Relaxed structures: BaLaAgSe3

In BaLaAgSe3, every Ba atom was replaced by Ca or Pb. Each began in the structure of BaLaAgSe3, and the atoms and the lattice relaxed within its symmetry.

BaLaAgSe3 (P21/m), relaxed in r2SCAN (VASP):
{"group": "P2_1/m", "cell": {"a": 9.038, "b": 4.363, "c": 9.552, "beta": 103.72}, "sites": [["Ag", "2e", 0.0845, 0.75, 0.0834], ["Ba", "2e", 0.1891, 0.75, 0.7358], ["La", "2e", 0.3267, 0.25, 0.3311], ["Se", "2e", 0.1057, 0.75, 0.3677], ["Se", "2e", 0.232, 0.25, 0.0095], ["Se", "2e", 0.4383, 0.25, 0.6588]]}

BaLaAgSe3 (P21/m), relaxed in PBEsol (VASP):
{"group": "P2_1/m", "cell": {"a": 8.891, "b": 4.297, "c": 9.396, "beta": 103.49}, "sites": [["Ag", "2e", 0.0855, 0.75, 0.086], ["Ba", "2e", 0.1875, 0.75, 0.736], ["La", "2e", 0.3262, 0.25, 0.3315], ["Se", "2e", 0.104, 0.75, 0.3698], ["Se", "2e", 0.2313, 0.25, 0.0081], ["Se", "2e", 0.4377, 0.25, 0.6605]]}

CaLaAgSe3 (P21/m), relaxed in r2SCAN (VASP):
{"group": "P2_1/m", "cell": {"a": 8.565, "b": 4.188, "c": 9.266, "beta": 101.35}, "sites": [["Ag", "2e", 0.0894, 0.75, 0.0769], ["Ca", "2e", 0.1824, 0.75, 0.7296], ["La", "2e", 0.3279, 0.25, 0.3212], ["Se", "2e", 0.0866, 0.75, 0.3639], ["Se", "2e", 0.2479, 0.25, 0.9915], ["Se", "2e", 0.4161, 0.25, 0.6569]]}

CaLaAgSe3 (P21/m), relaxed in PBEsol (VASP):
{"group": "P2_1/m", "cell": {"a": 8.414, "b": 4.133, "c": 9.142, "beta": 101.07}, "sites": [["Ag", "2e", 0.0891, 0.75, 0.0803], ["Ca", "2e", 0.1833, 0.75, 0.7338], ["La", "2e", 0.3258, 0.25, 0.3232], ["Se", "2e", 0.0825, 0.75, 0.366], ["Se", "2e", 0.2488, 0.25, 0.9923], ["Se", "2e", 0.417, 0.25, 0.6592]]}

PbLaAgSe3 (P21/m), relaxed in PBEsol (VASP):
{"group": "P2_1/m", "cell": {"a": 8.615, "b": 4.208, "c": 9.157, "beta": 101.73}, "sites": [["Ag", "2e", 0.0877, 0.75, 0.0786], ["La", "2e", 0.3274, 0.25, 0.3219], ["Pb", "2e", 0.1822, 0.75, 0.7249], ["Se", "2e", 0.0967, 0.75, 0.3698], ["Se", "2e", 0.2406, 0.25, 0.993], ["Se", "2e", 0.4242, 0.25, 0.6584]]}

PbLaAgSe3 (P21/m), held on the lattice of BaLaAgSe3, relaxed in r2SCAN (VASP):
{"group": "P2_1/m", "cell": {"a": 9.036, "b": 4.362, "c": 9.55, "beta": 103.7}, "sites": [["Ag", "2e", 0.0885, 0.75, 0.0696], ["La", "2e", 0.3251, 0.25, 0.3184], ["Pb", "2e", 0.1889, 0.75, 0.6977], ["Se", "2e", 0.1036, 0.75, 0.3682], ["Se", "2e", 0.232, 0.25, 0.0013], ["Se", "2e", 0.426, 0.25, 0.6537]]}

PbLaAgSe3 (P21/m), held on the lattice of BaLaAgSe3, relaxed in PBEsol (VASP):
{"group": "P2_1/m", "cell": {"a": 8.891, "b": 4.297, "c": 9.396, "beta": 103.5}, "sites": [["Ag", "2e", 0.0882, 0.75, 0.0753], ["La", "2e", 0.3267, 0.25, 0.3211], ["Pb", "2e", 0.1828, 0.75, 0.7173], ["Se", "2e", 0.1, 0.75, 0.3654], ["Se", "2e", 0.2322, 0.25, 0.9948], ["Se", "2e", 0.4268, 0.25, 0.6555]]}
